Relaxed structures: Nb5CN4

Films of Nb5CN4 with (110) faces were cut to different thicknesses. Each has the bulk's composition, and bare surfaces. Indices refer to the conventional cell of the ordered crystal (I4/m). On the cubic axes of the simpler crystal in which C and N aren't told apart, (110) is of the type {210}. The in-plane lattice was held at the bulk's, and all atoms relaxed.

The (110) surface of Nb5CN4 (I4/m), 4.9 Å film, relaxed in PBEsol:
10
Lattice="5.395 -0.0002 0 -1.7686 3.9946 0 0 0 16.9777" pbc="T T F"
N 0.94 0.416 6.522
Nb 0.094 2.43 6.747
N 1.862 3.213 7.446
Nb 2.614 1.157 7.569
Nb 0 0 8.489
C -0.884 1.997 8.489
Nb 1.013 2.837 9.409
N 1.765 0.781 9.532
Nb 3.532 1.564 10.231
N 2.686 3.578 10.456

The (110) surface of Nb5CN4 (I4/m), 9.9 Å film, relaxed in PBEsol:
20
Lattice="5.395 -0.0002 0 -1.7686 3.9946 0 0 0 21.9109" pbc="T T F"
N 0.923 0.409 6.563
Nb 0.091 2.429 6.758
N 1.849 3.208 7.307
Nb 2.593 1.148 7.657
Nb 3.437 3.911 8.382
C -0.885 1.997 8.459
Nb 0.943 2.806 9.446
N 1.759 0.779 9.512
Nb 3.644 1.614 10.378
N 2.719 3.593 10.496
N 0.023 2.399 11.415
Nb 0.866 0.383 11.533
N 2.752 1.218 12.399
Nb 1.799 3.185 12.465
C 0 0 13.452
Nb -0.695 2.081 13.529
Nb 1.918 0.849 14.253
N 0.893 2.784 14.604
Nb 2.651 3.563 15.153
N 3.588 1.589 15.348

The (110) surface of Nb5CN4 (I4/m), 14.8 Å film, relaxed in PBEsol:
30
Lattice="5.395 -0.0002 0 -1.7686 3.9946 0 0 0 26.8442" pbc="T T F"
N 0.929 0.411 6.546
Nb 0.097 2.432 6.75
N 1.85 3.208 7.31
Nb 2.585 1.144 7.649
C -0.871 2.003 8.45
Nb 3.439 3.911 8.378
N 1.772 0.785 9.51
Nb 0.964 2.816 9.462
Nb 3.681 1.63 10.397
N 2.717 3.592 10.494
N 0.068 2.419 11.435
Nb 0.841 0.372 11.506
N 2.715 1.202 12.348
Nb 1.834 3.201 12.563
C 0 0 13.422
Nb -0.884 1.997 13.422
Nb 1.793 0.794 14.282
N 0.912 2.793 14.497
Nb 2.785 3.622 15.338
N 3.558 1.576 15.409
N 0.909 0.403 16.35
Nb -0.055 2.364 16.447
N 1.854 3.21 17.334
Nb 2.662 1.179 17.382
C 4.498 1.991 18.394
Nb 0.187 0.083 18.466
Nb 1.042 2.85 19.195
N 1.776 0.786 19.534
Nb 3.529 1.563 20.094
N 2.697 3.583 20.298

The (110) surface of Nb5CN4 (I4/m), 19.7 Å film, relaxed in PBEsol:
40
Lattice="5.395 -0.0002 0 -1.7686 3.9946 0 0 0 31.7774" pbc="T T F"
N 0.895 0.396 6.537
Nb 0.067 2.418 6.741
N 1.817 3.193 7.307
Nb 2.555 1.131 7.639
C 4.492 1.989 8.444
Nb 3.412 3.899 8.384
N 1.702 0.754 9.486
Nb 0.944 2.807 9.463
Nb 3.591 1.59 10.358
N 2.724 3.595 10.508
N -0.023 2.379 11.381
Nb 0.883 0.391 11.556
N 2.738 1.212 12.391
Nb 1.73 3.155 12.542
Nb -0.845 2.015 13.421
C 3.555 3.963 13.4
Nb 1.75 0.775 14.31
N 0.936 2.803 14.513
N 3.542 1.568 15.385
Nb 2.814 3.635 15.377
N 0.969 0.429 16.392
Nb -0.072 2.357 16.4
N 1.806 3.188 17.264
Nb 2.761 1.222 17.467
C -0.813 2.029 18.377
Nb 3.587 3.977 18.357
Nb 1.012 2.837 19.235
N 1.773 0.785 19.386
Nb 3.627 1.606 20.221
N 2.765 3.613 20.397
N 0.018 2.397 21.27
Nb 0.919 0.407 21.419
N 2.809 1.244 22.291
Nb 1.798 3.185 22.315
C 0.019 0.008 23.333
Nb -0.67 2.092 23.394
Nb 1.956 0.866 24.139
N 0.925 2.798 24.471
Nb 2.675 3.573 25.036
N 3.615 1.601 25.241
